Crystal record: CaZn3Mn4O12 (Im-3)

The starting structure is that of CaCu3Ti4O12 (Im-3), with Ti replaced by Mn, and Cu replaced by Zn.

VASP relaxed the atoms and the lattice in PBE+U, with PBE PAW potentials (O, Ca_pv, Mn_pv, Zn), a 520 eV cutoff, Gaussian smearing of 0.05 eV, U = 3.9 eV on Mn d and 4×4×4 k-points along the computed cell's own vectors. r2SCAN was run once at that geometry, with no U, from the same starting spins. The spins are collinear and spin–orbit coupling is left out, so no moment has an orbital part. An atom's moment is the part within a sphere round it, so the atoms' moments needn't add up to the cell's. In a test, such moments on V to Ni lay typically 0.2 to 0.4 μB from measured ordered moments. In a test, a search of spin orders like the one below ended with antiparallel spins for three in four known antiferromagnets, and with parallel ones for seven in eight ferromagnets.

Computing times, on virtual CPUs of a shared Intel Xeon server
Method | k-points | Work | Runs | Total CPU time
PBE+U (VASP) | 4×4×4 | 1 cell of 20 atoms, relaxed | 5 | 72 min
r2SCAN (VASP) | 4×4×4 | 1 cell of 20 atoms, fixed geometry | 1 | 17 min
A total includes any relaxation, mostly from another method's geometry, and further runs for band edges, spin states, other properties or references, whose cells and meshes can differ.

In a metal, r2SCAN tends to overstate moments. The PBE+U formation energy is against the pure elements, each relaxed by the same method but with no U on Mn. It includes the fitted corrections of Wang et al. (2021) that the Materials Project uses: −0.687 eV for each O and −1.668 eV for each Mn. In a test on known compounds, such values lay typically 0.05 eV per atom from measured enthalpies, and over 0.18 in one case of ten. It doesn't show whether the crystal is stable against other compounds.

The crystal is cubic (Im-3). Its 20-atom cell in fractional coordinates:
a, b, c = 6.397, 6.397, 6.397 Å; α, β, γ = 109.47°, 109.47°, 109.47°
O 0.8874 0.1866 0.7008
O 0.1866 0.2992 0.4858
O 0.1126 0.8134 0.2992
O 0.8134 0.2992 0.1126
O 0.4858 0.1866 0.2992
O 0.2992 0.1126 0.8134
O 0.7008 0.5142 0.8134
O 0.1866 0.7008 0.8874
O 0.5142 0.8134 0.7008
O 0.2992 0.4858 0.1866
O 0.7008 0.8874 0.1866
O 0.8134 0.7008 0.5142
Ca 0 0 0
Mn 0.5 0.5 0.5
Mn 0 0.5 0
Mn 0 0 0.5
Mn 0.5 0 0
Zn 0.5 0 0.5
Zn 0.5 0.5 0
Zn 0 0.5 0.5

Spin moments in μB, in the same order of atoms:
PBE+U: −0.08 −0.08 −0.08 −0.08 −0.08 −0.08 −0.08 −0.08 −0.08 −0.08 −0.08 −0.08 0.01 3.19 3.19 3.19 3.19 0.00 0.00 0.00
r2SCAN: 0.01 0.01 0.01 0.01 0.01 0.01 0.01 0.01 0.01 0.01 0.01 0.01 0.00 2.88 2.88 2.88 2.88 0.01 0.01 0.01

Property | Method and value
Net spin moment of the 20-atom cell | PBE+U gives 12.00 μB, r2SCAN gives 12.00 μB
Formation energy | PBE+U gives −1.919 eV/atom
Volume | PBE+U gives 10.08 Å³ per atom

In PBE+U the state given has parallel spins, and no gap or one of under 0.1 eV. Its spins started with sizes of 5 μB on Mn. The crystal was first relaxed from a start with parallel spins, and two other patterns of signs were then tried at that geometry. The first state is the one given. The nearest other had antiparallel spins that don't cancel, with a net moment of 6.00 μB for this cell, and lay 18 meV per atom of Mn above it. An order that wasn't tried may lie lower. The relaxation kept the symmetry of the atoms and their starting spins. Any distortions of under 0.02 Å were then averaged out.